Relaxed structures: In2O3

The amount of N in In2O3 was varied, by putting it in place of one O atom in cells of 20 and 10 atoms. In each cell the atoms and the lattice relaxed.

N substituting for O in In2O3 (R-3c), 8.33% N, spin-polarized, relaxed in r2SCAN (VASP):
{"group": "C2", "cell": {"a": 9.555, "b": 5.564, "c": 10.21, "beta": 107.32}, "sites": [["In", "4c", 0.0522, 0.3757, 0.1599], ["In", "4c", 0.0589, 0.8796, 0.6606], ["In", "4c", 0.1951, 0.876, 0.0883], ["In", "4c", 0.1997, 0.3729, 0.5912], ["N", "2b", 0, 0.5701, 0.5], ["O", "2a", 0, 0.0773, 0], ["O", "4c", 0.099, 0.7238, 0.2531], ["O", "4c", 0.1061, 0.224, 0.7546], ["O", "4c", 0.1473, 0.5257, 0.9999], ["O", "4c", 0.1474, 0.0259, 0.4989], ["O", "4c", 0.2467, 0.1725, 0.2466]]}

N substituting for O in In2O3 (R-3c), 8.33% N, spin-polarized, relaxed in PBEsol (VASP):
{"group": "C2", "cell": {"a": 9.563, "b": 5.557, "c": 10.182, "beta": 107.52}, "sites": [["In", "4c", 0.0526, 0.6251, 0.6605], ["In", "4c", 0.058, 0.1285, 0.1607], ["In", "4c", 0.1953, 0.1254, 0.588], ["In", "4c", 0.1981, 0.6247, 0.0895], ["N", "2a", 0, 0.8248, 0], ["O", "2b", 0, 0.3273, 0.5], ["O", "4c", 0.1006, 0.9739, 0.7533], ["O", "4c", 0.1059, 0.4738, 0.2541], ["O", "4c", 0.1468, 0.7748, 0.4997], ["O", "4c", 0.1468, 0.2765, 0.9986], ["O", "4c", 0.2471, 0.4214, 0.7466]]}

N substituting for O in In2O3 (R-3c), 16.7% N, spin-polarized, relaxed in r2SCAN (VASP):
10
Lattice="-5.6157 0 0 -2.8078 -4.7757 0.0717 2.8078 1.5189 4.8554" pbc="T T T"
In -2.815 -1.581 0.366
O -1.948 0.171 1.206
N -1.716 -3.202 1.268
O -4.756 -1.799 1.258
In -0.007 -0.047 2.098
In -5.586 -3.266 2.83
O -0.864 -1.481 3.607
O -3.938 -0.055 3.66
O -3.672 -3.405 3.784
In -2.778 -1.619 4.561

N substituting for O in In2O3 (R-3c), 16.7% N, spin-polarized, relaxed in PBEsol (VASP):
10
Lattice="-5.6008 0 0 -2.8004 -4.7847 0.0601 2.8004 1.5332 4.8317" pbc="T T T"
In -2.8 -1.589 0.376
O -1.943 0.179 1.194
N -1.69 -3.205 1.253
O -4.744 -1.805 1.252
In 0 -0.037 2.07
In -5.581 -3.26 2.809
O -0.864 -1.466 3.585
O -3.936 -0.046 3.639
O -3.665 -3.411 3.752
In -2.781 -1.618 4.529
